Computed properties of Rh2CoAl3 (P4/mmm)

Rh2CoAl3 was modelled from Ir2CoAl3 (P4/mmm) by replacing Ir by Rh.

We optimised the atoms and lattice with plane-wave r2SCAN in VASP, keeping the symmetry. For comparison we relaxed it with PBEsol (VASP) and the machine-learned potential MACE-MPA-0.

Computing times, on virtual CPUs of a shared Intel Xeon server
Method | k-points | One run
r2SCAN (VASP) | 12×12×4 | not given
PBEsol (VASP) | 12×12×4 | not given
r2SCAN+SOC (VASP) | 12×12×4 | not given
LAK (VASP) | 12×12×4 | not given
HSE06 (VASP) | 10×10×4 | not given
MACE-MPA-0 | n/a | under 1 s on 1 CPU
PBEsol+DMFT (w2dynamics) | 18×18×6 | 8.6 min on 8 CPUs
One run is the wall time to compute the 6-atom cell from scratch, at fixed geometry with those k-points, plus any analysis of its bands, orbitals and charges, which differs between methods. HSE06 (VASP) takes its exact exchange from every second k-point along each axis. DMFT's k-points and times are for primitive cells, which can have fewer atoms, and one run covers its bands and all the iterations of its loop.

r2SCAN tends to overstate a metal's moments. The density of states is a broadened average over interpolated bands, and can be 20% or more from the value at the Fermi level itself. The spins were started parallel, and another order may lie lower.

Property | Method and value
Formation energy (eV/atom) | r2SCAN gives −0.974, PBEsol gives −0.931, MACE-MPA-0 gives −0.926
Spin moment per atom (μB) | r2SCAN gives 0.08, PBEsol gives 0.04
Volume per atom (Å³) | r2SCAN gives 12.61, PBEsol gives 12.53, MACE-MPA-0 gives 12.91
Bulk modulus (GPa) | r2SCAN gives 205, PBEsol gives 205, MACE-MPA-0 gives 201
Density of states at E_F (states/eV per atom) | r2SCAN gives 0.23, PBEsol gives 0.30
Shear modulus (GPa) | r2SCAN gives 122, PBEsol gives 115, MACE-MPA-0 gives 108

It has no band gap in r2SCAN, and the states at the Fermi level are mainly Rh d and Co d. It has none in HSE06 either. r2SCAN-L in the program VASP has no result, as it failed a test of convergence. RPA@PBEsol in the program VASP has no result, as its orbitals don't keep the cell's spin state. Dynamical mean-field theory (PBEsol+DMFT in w2dynamics; U = 7.3 eV and J = 0.88 eV on Co d; U = 4.5 eV and J = 0.67 eV on Rh d) describes the paramagnet at 600 K. Such results depend on U and J. The paramagnet is a Fermi liquid. It has a mass enhancement of 1.4 and no large unscreened d moment.

At 0 K, PBEsol finds no imaginary vibration at the zone centre.

Tetragonal, P4/mmm (No. 123), with a = 2.943 Å, c = 8.738 Å
Al 1d (1/2, 1/2, 1/2), 2h (1/2, 1/2, 0.154)
Co 1a (0, 0, 0)
Rh 2g (0, 0, 0.329)